Relaxed structures: KCaBrI2

Films of KCaBrI2 were cut with (010) or (100) faces. Each has the bulk's composition, and bare surfaces. Indices refer to the conventional cell of the ordered crystal (P21/m). The in-plane lattice was held at the bulk's, and all atoms relaxed.

KCaBrI2 (P21/m), relaxed in PBEsol:
{"group": "P2_1/m", "cell": {"a": 8.91, "b": 4.574, "c": 9.99, "beta": 100.5}, "sites": [["Br", "2e", 0.0476, 0.75, 0.6893], ["Ca", "2e", 0.3426, 0.75, 0.8362], ["I", "2e", 0.3039, 0.25, 0.0423], ["I", "2e", 0.4192, 0.25, 0.645], ["K", "2e", 0.1944, 0.75, 0.403]]}

The (010) surface of KCaBrI2 (P21/m), 9.2 Å film, relaxed in r2SCAN:
20
Lattice="10.4557 -0.0856 0 -1.7723 8.7346 0 0 0 19.8629" pbc="T T F"
Br 2.178 7.455 5.824
I 6.168 3.35 6.299
I 0.118 2.429 6.608
Ca 0.799 5.358 6.898
K 5.151 6.536 6.943
K 3.948 1.28 8.053
Ca 8.141 2.802 8.569
I 8.937 5.998 8.708
Br 7.155 0.196 8.995
I 2.716 4.914 9.141
I 5.968 3.735 10.722
Br 1.529 8.453 10.867
I -0.253 2.651 11.155
Ca 0.542 5.847 11.294
K 4.736 7.369 11.81
K 3.533 2.113 12.92
Ca 7.885 3.291 12.965
I 8.565 6.22 13.255
I 2.515 5.299 13.563
Br 6.505 1.194 14.038

The (010) surface of KCaBrI2 (P21/m), 9.2 Å film, relaxed in PBEsol:
20
Lattice="9.9899 -0.0006 0 -1.6221 8.7606 0 0 0 19.8629" pbc="T T F"
Br 2.088 7.53 5.825
I 5.886 3.417 6.357
I 0.262 2.483 6.664
Ca 0.779 5.425 6.913
K 5.022 6.628 6.946
K 3.716 1.306 8.065
Ca 7.829 2.845 8.596
I 8.468 6.038 8.741
Br 6.888 0.245 8.978
I 2.679 5.087 9.138
I 5.689 3.673 10.725
Br 1.479 8.515 10.885
I -0.1 2.723 11.122
Ca 0.539 5.915 11.267
K 4.652 7.454 11.798
K 3.346 2.132 12.916
Ca 7.588 3.335 12.95
I 8.105 6.277 13.199
I 2.482 5.343 13.506
Br 6.28 1.23 14.037

The (010) surface of KCaBrI2 (P21/m), 9.2 Å film, relaxed in HSE06:
20
Lattice="10.9871 -0.2143 0 -1.9706 8.6476 0 0 0 19.8629" pbc="T T F"
Br 2.221 7.258 5.845
I 6.432 3.317 6.313
I -0.223 2.433 6.478
Ca 0.784 5.214 6.954
K 5.171 6.374 6.984
K 4.288 1.17 8.04
Ca 8.454 2.763 8.541
I 9.505 5.853 8.763
Br 7.423 0.163 9.009
I 2.726 4.579 9.156
I 6.29 3.854 10.707
Br 1.594 8.271 10.854
I -0.489 2.581 11.099
Ca 0.562 5.67 11.322
K 4.728 7.263 11.823
K 3.846 2.059 12.879
Ca 8.233 3.219 12.909
I 9.239 6 13.385
I 2.584 5.116 13.55
Br 6.796 1.175 14.018

The (100) surface of KCaBrI2 (P21/m), 17.5 Å film, relaxed in r2SCAN:
20
Lattice="4.6387 0 0 0 10.4557 0 0 0 29.1025" pbc="T T F"
I 3.479 2.692 6.45
Ca 1.16 0.645 7.348
I 3.479 9.03 7.309
K 1.16 4.778 8.446
Br 1.16 1.74 9.886
Br 3.479 5.435 10.562
K 3.479 2.346 11.96
I 1.16 8.605 12.808
Ca 3.479 6.483 13.164
I 1.16 4.41 13.874
I 3.479 0.954 15.228
Ca 1.16 9.337 15.938
I 3.479 7.214 16.294
K 1.16 3.018 17.143
Br 1.16 10.384 18.541
Br 3.479 3.624 19.216
K 3.479 0.586 20.657
Ca 3.479 4.719 21.755
I 1.16 6.79 21.793
I 1.16 2.672 22.653

The (100) surface of KCaBrI2 (P21/m), 17.5 Å film, relaxed in PBEsol:
20
Lattice="4.5746 0 0 0 9.9899 0 0 0 29.1025" pbc="T T F"
I 3.431 2.561 6.436
I 3.431 8.463 7.181
Ca 1.144 0.539 7.286
K 1.144 4.621 8.436
Br 1.144 1.575 9.819
Br 3.431 5.178 10.565
K 3.431 2.095 11.917
I 1.144 8.313 12.844
Ca 3.431 6.19 13.144
I 1.144 4.153 13.825
I 3.431 0.972 15.277
Ca 1.144 8.925 15.958
I 3.431 6.802 16.258
K 1.144 3.03 17.185
Br 1.144 9.937 18.538
Br 3.431 3.55 19.283
K 3.431 0.504 20.666
Ca 3.431 4.586 21.817
I 1.144 6.652 21.922
I 1.144 2.564 22.667
